Relaxed structures: HCl

In HCl, every Cl atom was replaced by F, Br or I. Each began in the structure of HCl, and the atoms and the lattice relaxed within its symmetry.

HCl (Cmc21), relaxed in rev-vdW-DF2 (Quantum ESPRESSO) (doubtful):
{"group": "Cmc2_1", "cell": {"a": 5.959, "b": 4.908, "c": 5.121}, "sites": [["Cl", "4a", 0, 0.2448, 0.491], ["H", "4a", 0, 0.0591, 0.679]]}

HF (Cmc21), relaxed in rev-vdW-DF2 (Quantum ESPRESSO) (doubtful):
{"group": "Cmc2_1", "cell": {"a": 5.246, "b": 3.419, "c": 3.983}, "sites": [["F", "4a", 0, 0.1843, 0.4731], ["H", "4a", 0, 0.0219, 0.6969]]}

HI (Cmc21), relaxed in rev-vdW-DF2 (Quantum ESPRESSO) (doubtful):
{"group": "Cmc2_1", "cell": {"a": 6.781, "b": 5.737, "c": 5.848}, "sites": [["H", "4a", 0, 0.0581, 0.6834], ["I", "4a", 0, 0.269, 0.4866]]}
